Computed properties of Hf5Al (Cmmm)

This crystal was modelled from Nb5Al (Cmmm) by replacing Nb by Ta, then replacing Ta by Hf.

How was it computed?
We optimised the atoms and lattice with plane-wave r2SCAN in our DFT code, keeping the symmetry. We then ran RPA@r2SCAN (VASP) on the result. For comparison we relaxed it with the hybrid HSE06 (our DFT code) and PBEsol (our DFT code).

Computing times, on virtual CPUs of a shared AMD EPYC server
Method | k-points | One run
r2SCAN (our DFT code) | 9×9×11 | 1.8 min on 1 CPU
r2SCAN (VASP) | 9×9×11 | not given
PBEsol (our DFT code) | 9×9×11 | 67 s on 1 CPU
SCAN (VASP) | 9×9×11 | not given
r2SCAN-L (VASP) | 9×9×11 | not given
HISS (our DFT code) | 7×7×9 | 58 s on 8 CPUs
HSE06 (our DFT code) | 7×7×9 | 50 s on 8 CPUs
RPA@r2SCAN (VASP) | n/a | not given
One run is the wall time to compute the 6-atom cell from scratch, at fixed geometry with those k-points, plus any analysis of its bands, orbitals and charges, which differs between methods. The RPA's time for a cell covers about twenty starts of its program, on the primitive cell and several k-meshes, which count as one run.

The cell's proportions changed by 31% as it relaxed. The RPA's numerical error is about 5 meV per atom in a crystal with a clear gap and 15 in one without, or at times three times that, so it doesn't resolve smaller differences. HSE06 tends to make a metal's bands too wide and its moments too large, so a GGA is often nearer to measurement. The density of states is a broadened average over interpolated bands, and can be 20% or more from the value at the Fermi level itself.

Where are the atoms?
The crystal is orthorhombic (Cmmm). Its primitive cell in extended XYZ format, in Å:
6
Lattice="2.1889 -6.6072 0 2.1889 6.6072 0 0 0 4.3551" pbc="T T T"
Al 2.189 0 2.178
Hf 0 0 0
Hf 2.189 -2.164 0
Hf 2.189 2.164 0
Hf 2.189 -4.441 2.178
Hf 2.189 4.441 2.178

What is known of its stability?
At 0 K, r2SCAN finds no imaginary vibration at the zone centre.

What does the calculation predict?
Property | r2SCAN | HSE06 | PBEsol | RPA@r2SCAN
Formation energy (eV/atom) | −0.131 | −0.094 | −0.138 | −0.107
Volume per atom (Å³) | 21.00 | 21.39 | 20.38 | n/a
Bulk modulus (GPa) | n/a | 104 | 113 | n/a
Density of states at E_F (states/eV per atom) | 0.96 | 0.78 | 1.02 | n/a
Shear modulus (GPa) | n/a | 60 | 49 | n/a
Debye temperature from elasticity (K) | n/a | 267 | 242 | n/a
Highest phonon at Γ (cm⁻¹) | 250 | 237 | 252 | n/a

It has no band gap in r2SCAN, and the states at the Fermi level are mainly Hf d. It has none in HISS or HSE06 either.